Relaxed structures: HfN

Films of HfN with (10-10) faces were cut to different thicknesses. Each has the bulk's composition, and bare surfaces. The in-plane lattice was held at the bulk's, and all atoms relaxed.

The (10-10) surface of HfN (P63/mmc), 5.5 Å film, relaxed in PBEsol (SIESTA):
8
Lattice="3.1277 0 0 0 5.3998 0 0 0 17.5547" pbc="T T F"
Hf 0 1.35 6.79
N 1.564 0.006 7.38
N 1.564 2.694 7.38
Hf 0 4.05 8.191
Hf 1.564 1.35 9.364
N 0 2.706 10.175
N 0 5.394 10.175
Hf 1.564 4.05 10.765

The (10-10) surface of HfN (P63/mmc), 8.2 Å film, relaxed in PBEsol (SIESTA):
12
Lattice="3.1277 0 0 0 5.3998 0 0 0 20.2875" pbc="T T F"
Hf 0 1.35 6.758
N 1.564 2.703 7.403
N 1.564 5.397 7.403
Hf 0 4.05 8.238
Hf 1.564 1.35 9.277
N 0 0 10.144
N 0 2.7 10.144
Hf 1.564 4.05 11.011
Hf 0 1.35 12.049
N 1.564 0.003 12.884
N 1.564 2.697 12.884
Hf 0 4.05 13.529

The (10-10) surface of HfN (P63/mmc), 10.9 Å film, relaxed in PBEsol (SIESTA):
16
Lattice="3.1277 0 0 0 5.3998 0 0 0 23.0203" pbc="T T F"
Hf 0 1.35 6.767
N 1.564 2.703 7.415
N 1.564 5.396 7.415
Hf 0 4.05 8.251
Hf 1.564 1.35 9.279
N 0 2.71 10.157
N 0 5.389 10.157
Hf 1.564 4.05 11.039
Hf 0 1.35 11.982
N 1.564 0.01 12.863
N 1.564 2.69 12.863
Hf 0 4.05 13.741
Hf 1.564 1.35 14.769
N 0 0.003 15.605
N 0 2.696 15.605
Hf 1.564 4.05 16.254
